Hexagonal Pd2Si from first principles

The starting structure is that of Ni2Si (P6_3/mmc), with Ni replaced by Pd.

PBE: plane-wave DFT (VASP), gave the structure
SevenNet-0: machine-learned potential, relaxed for itself

Computing times, on virtual CPUs of a shared server
Method | k-points | One run
PBE (VASP) | 11×11×7 | not given
r2SCAN (GPAW) | 11×11×7 | 3.6 min on 4 CPUs
SevenNet-0 | n/a | under 1 s on 1 CPU
One run is the wall time to compute the 6-atom cell from scratch, at fixed geometry with those k-points, plus any analysis of its bands, orbitals and charges, which differs between methods.

A machine-learned potential finds that this structure, once disturbed, distorts and gains at least 166 meV per atom. The density of states is a broadened average over interpolated bands, and can be 20% or more from the value at the Fermi level itself.

Hexagonal, P63/mmc (No. 194), with a = 4.191 Å, c = 5.691 Å
Si 2d (2/3, 1/3, 1/4)
Pd 2c (1/3, 2/3, 1/4), 2a (0, 0, 0)

Method | Formation energy (eV/atom) | Volume per atom (Å³) | Density of states at E_F (states/eV per atom) | Highest phonon at Γ (cm⁻¹)
PBE | −0.499 | 14.43 | 0.47 | 311
SevenNet-0 | −0.571 | 14.42 | n/a | 264

It has no band gap in PBE.

At 0 K, PBE finds it unstable, with imaginary vibration at the zone centre (down to 142i cm⁻¹).